Computed properties of Sn4S5O (Cm)

Sn4S5O was modelled from Sn2O3 (C2/m) by replacing 83.3% of the O by S in an ordered pattern.

Method
We optimised the atoms and lattice with plane-wave r2SCAN+rVV10 in our DFT code, keeping the symmetry. We then ran G0W0@HSE06 (VASP) on the result.

Computing times, on virtual CPUs of a shared AMD EPYC server
Method | k-points | One run
r2SCAN+rVV10 (our DFT code) | 7×7×7 | 2 min on 2 CPUs
r2SCAN+rVV10 (our DFT code, second run) | 7×7×7 | 90 s on 2 CPUs
HSE06 (our DFT code) | 4×4×4 | 71 s on 2 CPUs
G0W0@HSE06 (VASP) | 3×3×3 | not given
evGW0@r2SCAN (VASP) | 3×3×3 | not given
One run is the wall time to compute the 10-atom cell from scratch, at fixed geometry with those k-points, plus any analysis of its bands, orbitals and charges, which differs between methods.

An atom moved by 1.1 Å as the cell relaxed, so its bonds may not be those that it was built with. The G0W0@HSE06 k-mesh misses a band edge, which was reached by a step of 0.56 eV along the r2SCAN+rVV10 bands. The formation energy's elemental references include the S8 molecule.

Properties
Property | r2SCAN+rVV10 | G0W0@HSE06
Band gap (eV) | 1.32 | 2.14
Formation energy (eV/atom) | −0.652 | n/a
Volume per atom (Å³) | 24.14 | n/a
Harmonic-mean electron mass (m_e) | 0.808 | n/a

In r2SCAN+rVV10 the gap is indirect; the valence edge is mainly S p and Sn s; the conduction edge is mainly S p, Sn s and Sn p. The self-consistent evGW0@r2SCAN in the program VASP gives a band gap of 2.06 eV.

Stability
At 0 K, r2SCAN+rVV10 finds no imaginary vibration at the zone centre, though rVV10 in our DFT code finds almost no stiffness against one strain.

Structure
{"space_group": "Cm (No. 8)", "abc_angstrom": [15.393, 3.656, 9.679], "angles": [90, 117.57, 90], "sites": [["S", "2a", 0.8268, 0, 0.2895], ["S", "2a", 0.0778, 0, 0.6288], ["S", "2a", 0.8317, 0, 0.9242], ["O", "2a", 0.1905, 0, 0.9811], ["S", "2a", 0.5315, 0, 0.2432], ["S", "2a", 0.4998, 0, 0.8694], ["Sn", "2a", 0.9059, 0, 0.6679], ["Sn", "2a", 0.1419, 0, 0.4147], ["Sn", "2a", 0.6534, 0, 0.8497], ["Sn", "2a", 0.3406, 0, 0.1316]]}